Relaxed structures: Ti2Ni3Si4

Films of Ti2Ni3Si4 with (11-20) faces were cut to different thicknesses. Each has the bulk's composition, and bare surfaces. Indices refer to the conventional cell of the ordered crystal (P-3m1). The in-plane lattice was held at the bulk's, and all atoms relaxed.

The (11-20) surface of Ti2Ni3Si4 (P-3m1), 3.8 Å film, relaxed in r2SCAN:
18
Lattice="10.0649 0 0 0 6.5959 0 0 0 14.9" pbc="T T F"
Ti 9.105 1.173 6.444
Ti 0.96 5.423 6.444
Ni 1.663 1.231 6.524
Ni 8.402 5.365 6.524
Si 3.985 1.249 6.635
Si 7.445 3.234 6.556
Si 2.62 3.362 6.556
Si 6.079 5.347 6.635
Ni 5.032 3.298 6.684
Ni 5.032 0 8.216
Si 2.62 0.064 8.344
Si 6.079 2.049 8.265
Si 3.985 4.546 8.265
Si 7.445 6.532 8.344
Ni 8.402 2.067 8.376
Ni 1.663 4.529 8.376
Ti 0.96 2.125 8.456
Ti 9.105 4.471 8.456

The (11-20) surface of Ti2Ni3Si4 (P-3m1), 3.8 Å film, relaxed in PBEsol:
18
Lattice="10.0242 0 0 0 6.5783 0 0 0 14.9" pbc="T T F"
Ni 1.676 1.196 6.524
Ti 9.082 1.18 6.464
Ti 0.942 5.398 6.464
Ni 8.348 5.382 6.524
Si 4.024 1.203 6.604
Si 7.41 3.25 6.562
Si 2.614 3.328 6.562
Ni 5.012 3.289 6.637
Si 6 5.375 6.604
Si 2.614 0.039 8.338
Ni 5.012 0 8.263
Si 6 2.086 8.296
Si 4.024 4.492 8.296
Si 7.41 6.539 8.338
Ti 0.942 2.109 8.436
Ni 8.348 2.093 8.376
Ni 1.676 4.485 8.376
Ti 9.082 4.469 8.436

The (11-20) surface of Ti2Ni3Si4 (P-3m1), 5.7 Å film, relaxed in r2SCAN:
27
Lattice="10.0649 0 0 0 6.5959 0 0 0 16.8" pbc="T T F"
Ti 9.084 1.153 6.369
Ti 0.981 5.443 6.369
Ni 1.745 1.107 6.54
Si 7.399 3.241 6.487
Si 2.665 3.355 6.487
Ni 8.319 5.489 6.54
Si 4.005 1.222 6.616
Si 6.06 5.374 6.616
Ni 5.032 3.298 6.715
Si 2.607 0.006 8.4
Ni 5.032 0 8.4
Si 6.026 2.143 8.4
Ni 8.39 2.101 8.4
Ti 0.952 2.173 8.4
Ti 9.113 4.423 8.4
Ni 1.675 4.495 8.4
Si 4.039 4.453 8.4
Si 7.458 6.59 8.4
Ni 5.032 3.298 10.085
Si 4.005 1.222 10.184
Si 6.06 5.374 10.184
Ni 1.745 1.107 10.26
Si 7.399 3.241 10.313
Si 2.665 3.355 10.313
Ni 8.319 5.489 10.26
Ti 9.084 1.153 10.431
Ti 0.981 5.443 10.431

The (11-20) surface of Ti2Ni3Si4 (P-3m1), 5.7 Å film, relaxed in PBEsol:
27
Lattice="10.0242 0 0 0 6.5783 0 0 0 16.8" pbc="T T F"
Ti 9.067 1.151 6.385
Ti 0.958 5.427 6.385
Ni 1.739 1.098 6.541
Si 7.378 3.247 6.498
Si 2.647 3.331 6.498
Ni 8.285 5.48 6.541
Si 4.014 1.199 6.604
Si 6.01 5.379 6.604
Ni 5.012 3.289 6.691
Si 2.585 0.005 8.4
Ni 5.012 0 8.4
Si 5.974 2.148 8.4
Ni 8.351 2.102 8.4
Ti 0.933 2.162 8.4
Si 4.05 4.43 8.4
Ti 9.091 4.417 8.4
Ni 1.673 4.476 8.4
Si 7.439 6.574 8.4
Ni 5.012 3.289 10.109
Si 4.014 1.199 10.196
Si 6.01 5.379 10.196
Ni 1.739 1.098 10.259
Si 7.378 3.247 10.302
Si 2.647 3.331 10.302
Ni 8.285 5.48 10.259
Ti 9.067 1.151 10.415
Ti 0.958 5.427 10.415

The (11-20) surface of Ti2Ni3Si4 (P-3m1), 7.6 Å film, relaxed in r2SCAN:
36
Lattice="10.0649 0 0 0 6.5959 0 0 0 18.7" pbc="T T F"
Ti 9.041 1.188 6.412
Ti 1.024 5.408 6.412
Ni 1.807 1.093 6.527
Si 2.689 3.329 6.465
Si 7.376 3.267 6.465
Ni 8.258 5.503 6.527
Si 4.115 1.12 6.576
Ni 5.032 3.298 6.601
Si 5.95 5.476 6.576
Ti 0.985 2.2 8.336
Ti 9.08 4.396 8.336
Si 2.655 0.021 8.393
Ni 8.255 2.145 8.401
Si 5.921 2.172 8.357
Si 4.144 4.424 8.357
Ni 1.809 4.451 8.401
Si 7.409 6.575 8.393
Ni 5.032 0 8.51
Ni 5.032 3.298 10.19
Si 4.144 1.126 10.343
Ni 1.809 1.153 10.299
Si 2.655 3.319 10.307
Si 7.409 3.277 10.307
Ni 8.255 5.443 10.299
Si 5.921 5.47 10.343
Ti 9.08 1.098 10.364
Ti 0.985 5.498 10.364
Ni 5.032 0 12.099
Si 5.95 2.178 12.124
Si 4.115 4.418 12.124
Si 2.689 0.031 12.235
Ni 8.258 2.205 12.173
Ni 1.807 4.391 12.173
Si 7.376 6.565 12.235
Ti 1.024 2.11 12.288
Ti 9.041 4.486 12.288

The (11-20) surface of Ti2Ni3Si4 (P-3m1), 7.6 Å film, relaxed in PBEsol:
36
Lattice="10.0242 0 0 0 6.5783 0 0 0 18.7" pbc="T T F"
Ni 1.802 1.083 6.531
Ti 9.058 1.186 6.463
Si 2.666 3.298 6.484
Si 7.358 3.281 6.484
Ti 0.966 5.392 6.463
Ni 8.223 5.495 6.531
Si 4.13 1.099 6.566
Ni 5.012 3.289 6.564
Si 5.894 5.479 6.566
Si 2.634 0.017 8.387
Ti 0.964 2.193 8.36
Si 5.863 2.171 8.354
Ni 8.183 2.153 8.401
Ni 1.841 4.425 8.401
Si 4.161 4.407 8.354
Ti 9.06 4.386 8.36
Si 7.39 6.561 8.387
Ni 5.012 0 8.507
Ni 5.012 3.289 10.193
Ni 1.841 1.136 10.299
Si 4.161 1.118 10.346
Ti 9.06 1.097 10.34
Si 2.634 3.306 10.313
Si 7.39 3.272 10.313
Ni 8.183 5.442 10.299
Ti 0.964 5.482 10.34
Si 5.863 5.46 10.346
Ni 5.012 0 12.136
Si 5.894 2.19 12.134
Si 4.13 4.388 12.134
Si 2.666 0.008 12.216
Ti 0.966 2.103 12.237
Ni 8.223 2.206 12.169
Ni 1.802 4.372 12.169
Ti 9.058 4.475 12.237
Si 7.358 6.57 12.216
